Relaxed structures: V2TaNbO8

In V2TaNbO8, the spins of the V atoms were started parallel, alternating in sign from one plane of V to the next, or absent. Indices refer to the conventional cell of the ordered crystal (Imm2). On the tetragonal axes of the simpler crystal in which Nb and Ta aren't told apart, (001) is of the type {001}. The atoms, the lattice and the sizes of the moments relaxed in each state.

V2TaNbO8 (Imm2), spins alternating (001) planes, relaxed in PBEsol (VASP):
{"group": "Imm2", "cell": {"a": 6.619, "b": 6.625, "c": 5.926}, "sites": [["Nb", "2b", 0, 0.5, 0.0146], ["O", "4c", 0.1981, 0.5, 0.7464], ["O", "4c", 0.2062, 0.5, 0.2455], ["O", "4d", 0, 0.1981, 0.9975], ["O", "4d", 0, 0.2041, 0.4963], ["Ta", "2a", 0, 0, 0.2608], ["V", "2a", 0, 0, 0.753], ["V", "2b", 0, 0.5, 0.5]]}

V2TaNbO8 (Imm2), no spin, relaxed in PBEsol (VASP):
{"group": "Imm2", "cell": {"a": 6.6, "b": 6.626, "c": 5.81}, "sites": [["Nb", "2b", 0, 0.5, 0.9856], ["O", "4c", 0.1991, 0.5, 0.2542], ["O", "4c", 0.2159, 0.5, 0.7321], ["O", "4d", 0, 0.2015, 0.0055], ["O", "4d", 0, 0.2078, 0.4947], ["Ta", "2a", 0, 0, 0.75], ["V", "2a", 0, 0, 0.2683], ["V", "2b", 0, 0.5, 0.5234]]}
